Crystal record: K2NaLiAg4I8 (P222)

This crystal was modelled from KLiAg2Br4 (I222) by replacing Br by I, then replacing 50% of the Li by Na in an ordered pattern.

Method
The geometry is from r2SCAN (VASP, 520 eV cutoff) under symmetry constraints. Single-point runs followed with the hybrid HSE06 (VASP).

Computing times, on virtual CPUs of a shared Intel Xeon server
Method | k-points | One run
r2SCAN (VASP) | 3×3×3 | 5.8 min on 4 CPUs
r2SCAN+rVV10 (VASP) | 3×3×3 | 4.2 min on 16 CPUs
HSE06 (VASP) | 2×2×2 | 4.2 min on 16 CPUs
PBE0 (VASP) | 2×2×2 | 5.2 min on 16 CPUs
One run is the wall time to compute the 16-atom cell from scratch, at fixed geometry with those k-points, plus any analysis of its bands, orbitals and charges, which differs between methods.

A machine-learned potential finds that this structure, once disturbed, distorts and gains at least 9 meV per atom. Spin-orbit coupling is left out of the properties listed below, though the crystal holds I. The formation energy's elemental references include the I2 molecule. Optical values are for the mean permittivity over polarisations, from direct transitions, broadened by 0.1 eV or more, and lack excitons, local fields and phonons. They have a k-mesh of their own (4×4×4), which can leave them a few per cent off. For HSE06 they come from the transitions of r2SCAN, all moved by the difference between the direct gaps, which can jump by a few tenths of an eV where that gap changes its k-point or its bands. The onset of absorption is not the band gap. In tests on known crystals, it was typically 23% too low in PBEsol and 8% too low in r2SCAN, but 9% too high with the hybrid HSE06.

Properties
Property | r2SCAN | HSE06
Band gap (eV) | 2.17 | 2.76
Formation energy (eV/atom) | −1.016 | n/a
Volume per atom (Å³) | 37.23 | n/a
Onset of strong absorption (10 per μm), in eV | 3.37 | 3.94

In r2SCAN the gap is direct in this ordered cell; the valence edge is mainly I p and Ag d. The machine-learned potential PET-OMAD-S+D3(BJ) disagrees on the volume per atom, giving 31.54 Å³. PBE0 typically makes a semiconductor's gap 0.5 eV too wide. The hybrid PBE0 in the program VASP disagrees on the band gap, giving 3.45 eV.

Stability
At 0 K, the machine-learned potential PET-OMAD-S+D3(BJ) finds a vibration that is very soft or unstable.

Structure
The crystal is orthorhombic (P222). Its primitive cell in extended XYZ format, in Å:
16
Lattice="-7.8133 0 0 0 -8.4477 0 0 0 9.0257" pbc="T T T"
Na 0 0 4.513
Li -3.907 -4.224 0
K 0 0 0
K -3.907 -4.224 4.513
I -5.961 -6.73 2.89
I -2.145 -2.601 7.523
I -5.669 -5.847 7.523
I -1.852 -1.718 2.89
I -5.961 -1.718 6.136
I -2.145 -5.847 1.502
I -5.669 -2.601 1.502
I -1.852 -6.73 6.136
Ag 0 -4.224 1.447
Ag -3.907 0 5.977
Ag -3.907 0 3.049
Ag 0 -4.224 7.579